Computed properties of ZrTiFe4Zn40 (F-43m)

ZrTiFe4Zn40 was derived from ZrFe2Zn20 (Fd-3m) by replacing 50% of the Zr by Ti in an ordered pattern.

How was it computed?
Structure relaxed by r2SCAN in our DFT code. Relaxed separately: the hybrid HSE06 (our DFT code) and PBEsol (our DFT code).

Computing times, on virtual CPUs of a shared AMD EPYC server
Method | k-points | One run
r2SCAN (our DFT code) | 4×4×4 | 2.9 min on 2 CPUs
PBEsol (our DFT code) | 4×4×4 | 2.2 min on 2 CPUs
SCAN (VASP) | 4×4×4 | not given
r2SCAN-L (VASP) | 4×4×4 | not given
HSE06 (our DFT code) | 4×4×4 | 3 min on 16 CPUs
One run is the wall time to compute the 46-atom cell from scratch, at fixed geometry with those k-points, plus any analysis of its bands, orbitals and charges, which differs between methods.

The properties listed below are for a state with no moment on Fe. HSE06 tends to make a metal's bands too wide and its moments too large, so a GGA is often nearer to measurement. The density of states is a broadened average over interpolated bands, and can be 20% or more from the value at the Fermi level itself.

Where are the atoms?
Cubic, F-43m (No. 216), with a = 13.690 Å
Fe 16e (0.1250, 0.1250, 0.8750)
Zn 48h (0.0654, 0.0654, 0.6990), 48h (0.0498, 0.1843, 0.1843), 24f (0, 0, 0.1363), 24g (0.1139, 1/4, 3/4), 16e (0.1228, 0.1228, 0.3772)
Ti 4b (0, 0, 1/2)
Zr 4c (1/4, 1/4, 1/4)

What is known of its stability?
At 0 K, PBEsol finds no imaginary vibration at the zone centre.

What does the calculation predict?
Property | Method and value
Formation energy (eV/atom) | r2SCAN gives −0.073, HSE06 gives 0.027, PBEsol gives −0.123
Volume per atom (Å³) | r2SCAN gives 13.94, HSE06 gives 14.41, PBEsol gives 13.77
Bulk modulus (GPa) | r2SCAN gives 115, PBEsol gives 116
Density of states within 0.4 eV of E_F (states/eV per atom) | r2SCAN gives 0.30, HSE06 gives 0.26, PBEsol gives 0.32
Shear modulus (GPa) | r2SCAN gives 66, PBEsol gives 66
Debye temperature from elasticity (K) | r2SCAN gives 404, PBEsol gives 401

It has no band gap in r2SCAN, and the states at the Fermi level are mainly Fe d and Zn p. It has none in HSE06 either. The machine-learned potential SevenNet-0 disagrees on the shear modulus, giving 25 GPa.